Relaxed structures: CaSi2

Films of CaSi2 with (11-20) faces were cut to different thicknesses. Each has the bulk's composition, and bare surfaces. The in-plane lattice was held at the bulk's, and all atoms relaxed.

The (11-20) surface of CaSi2 (R-3m), 3.9 Å film, relaxed in r2SCAN (VASP):
12
Lattice="10.3707 0.0242 0 -1.4589 6.5411 0 0 0 14.9273" pbc="T T F"
Si 10.062 1.126 6.413
Si -1.15 5.439 6.413
Ca 7.549 2.897 6.499
Ca 1.363 3.669 6.499
Si 3.964 2.237 7.024
Si 4.948 4.329 7.024
Si 5.677 1.058 7.904
Si 3.235 5.507 7.904
Ca 2.092 0.398 8.428
Ca 6.819 6.167 8.428
Si -0.421 2.169 8.514
Si 9.333 4.396 8.514

The (11-20) surface of CaSi2 (R-3m), 5.8 Å film, relaxed in r2SCAN (VASP):
18
Lattice="10.3707 0.0242 0 -1.4589 6.5411 0 0 0 16.8546" pbc="T T F"
Si 10.092 1.185 6.296
Si -1.18 5.381 6.296
Ca 7.407 2.868 6.478
Ca 1.505 3.698 6.478
Si 4.033 2.184 7.153
Si 4.879 4.381 7.153
Ca 2.064 0.409 8.427
Si 5.644 1.084 8.427
Si -0.465 2.127 8.427
Si 9.377 4.438 8.427
Si 3.268 5.481 8.427
Ca 6.848 6.156 8.427
Si 4.033 2.184 9.702
Si 4.879 4.381 9.702
Ca 7.407 2.868 10.376
Ca 1.505 3.698 10.376
Si 10.092 1.185 10.559
Si -1.18 5.381 10.559

The (11-20) surface of CaSi2 (R-3m), 7.7 Å film, relaxed in r2SCAN (VASP):
24
Lattice="10.3707 0.0242 0 -1.4589 6.5411 0 0 0 18.7819" pbc="T T F"
Si 10.049 1.149 6.255
Si -1.137 5.416 6.255
Ca 7.361 2.841 6.461
Ca 1.55 3.725 6.461
Si 4.036 2.228 6.923
Si 4.876 4.338 6.923
Ca 2.224 0.441 8.37
Si -0.403 2.14 8.351
Si 9.315 4.425 8.351
Ca 6.688 6.125 8.37
Si 5.473 1.188 8.462
Si 3.438 5.378 8.462
Si 4.168 2.107 10.32
Si 4.744 4.458 10.32
Si 10.045 1.155 10.431
Ca 7.417 2.854 10.412
Ca 1.495 3.711 10.412
Si -1.133 5.41 10.431
Si 5.605 1.067 11.859
Si 3.306 5.498 11.859
Ca 2.28 0.454 12.321
Ca 6.632 6.111 12.321
Si -0.408 2.146 12.527
Si 9.32 4.42 12.527
